Relaxed structures: LiCdCoF6

In LiCdCoF6, the spins of the Co atoms were started parallel, alternating in sign from one plane of Co to the next, or absent. The atoms, the lattice and the sizes of the moments relaxed in each state.

LiCdCoF6 (P-31c), spins ferromagnetic, relaxed in PBE (Quantum ESPRESSO):
{"group": "P-31c", "cell": {"a": 5.166, "c": 9.703}, "sites": [["Cd", "2b", 0, 0, 0], ["Co", "2d", "1/3", "2/3", 0.75], ["F", "12i", 0.0145, 0.363, 0.6384], ["Li", "2c", "1/3", "2/3", 0.25]]}

LiCdCoF6 (P-31c), spins ferromagnetic, relaxed in PBEsol (SIESTA):
{"group": "P-31c", "cell": {"a": 5.109, "c": 9.497}, "sites": [["Cd", "2b", 0, 0, 0], ["Co", "2d", "1/3", "2/3", 0.75], ["F", "12i", 0.0118, 0.3644, 0.6367], ["Li", "2c", "1/3", "2/3", 0.25]]}

LiCdCoF6 (P-31c), spins alternating (0001) planes, relaxed in PBE (Quantum ESPRESSO):
{"group": "P-31c", "cell": {"a": 5.166, "c": 9.699}, "sites": [["Cd", "2b", 0, 0, 0], ["Co", "2c", "1/3", "2/3", 0.25], ["F", "12i", 0.0147, 0.3629, 0.3617], ["Li", "2d", "1/3", "2/3", 0.75]]}

LiCdCoF6 (P-31c), spins alternating (0001) planes, relaxed in PBEsol (SIESTA):
{"group": "P-31c", "cell": {"a": 5.11, "c": 9.496}, "sites": [["Cd", "2b", 0, 0, 0], ["Co", "2c", "1/3", "2/3", 0.25], ["F", "12i", 0.012, 0.3644, 0.3633], ["Li", "2d", "1/3", "2/3", 0.75]]}

LiCdCoF6 (P-31c), no spin, relaxed in PBE (Quantum ESPRESSO):
{"group": "P-31c", "cell": {"a": 5.076, "c": 9.627}, "sites": [["Cd", "2b", 0, 0, 0], ["Co", "2d", "1/3", "2/3", 0.75], ["F", "12i", 0.0241, 0.3719, 0.6406], ["Li", "2c", "1/3", "2/3", 0.25]]}

LiCdCoF6 (P-31c), no spin, relaxed in PBEsol (SIESTA):
{"group": "P-31c", "cell": {"a": 5.02, "c": 9.444}, "sites": [["Cd", "2b", 0, 0, 0], ["Co", "2d", "1/3", "2/3", 0.75], ["F", "12i", 0.0222, 0.3736, 0.639], ["Li", "2c", "1/3", "2/3", 0.25]]}
